Monoclinic K6Au2Si3Ge5 from first principles

This crystal was derived from K3AuGe4 (Pmmn) by replacing 37.5% of the Ge by Si in an ordered pattern.

The geometry is from r2SCAN (VASP, 500 eV cutoff) under symmetry constraints. Single-point runs followed with the hybrid HSE06@PBE (GPAW). Values from PBEsol (VASP) follow a separate relaxation.

Computing times, on virtual CPUs of a shared Intel Xeon server
Method | k-points | One run
r2SCAN (VASP) | 4×2×4 | not given
r2SCAN (GPAW) | 4×2×4 | 16 min on 8 CPUs
PBEsol (VASP) | 4×2×4 | not given
mBJ (VASP) | 4×2×4 | not given
HSE06@PBE (GPAW) | 2×1×2 | 67 s on 4 CPUs
One run is the wall time to compute the 16-atom cell from scratch, at fixed geometry with those k-points, plus any analysis of its bands, orbitals and charges, which differs between methods.

The crystal is monoclinic (Pm). Its primitive cell in POSCAR format:
K6Au2Si3Ge5
1.0
6.6813 0 0.0025
0 11.8911 0
0.0024 0 6.0215
K Si Ge Au
6 3 5 2
Direct
0.5075 0.5 0.4256
0.9994 0 0.5765
0.9982 0.2354 0.1699
0.9982 0.7646 0.1699
0.4966 0.2657 0.8358
0.4966 0.7343 0.8358
0.1909 0.5 0.9458
0.4991 0.1089 0.3236
0.4991 0.8911 0.3236
0.0055 0.6155 0.6759
0.7017 0 0.0562
0.2962 0 0.0568
0.0055 0.3845 0.6759
0.794 0.5 0.9425
0.4992 0 0.6787
0.0124 0.5 0.3078

Property | r2SCAN | HSE06@PBE | PBEsol
Band gap (eV) | 0.81 | 1.05 | 0.59
Formation energy (eV/atom) | −0.270 | n/a | −0.215
Volume per atom (Å³) | 29.90 | n/a | 29.22
Harmonic-mean electron mass (m_e) | n/a | n/a | 0.730
Harmonic-mean hole mass (m_e) | n/a | n/a | 0.50

In r2SCAN the gap is indirect; the valence edge is mainly Ge p and Au d; the conduction edge is mainly Ge p and Au p.

At 0 K, the machine-learned potential PET-MAD-S 1.6 finds no imaginary vibration in a supercell of 64 atoms. Its r2SCAN energy of mixing from K3AuGe4 and K3AuSi4 in the Pmmn structure is +5 meV/atom.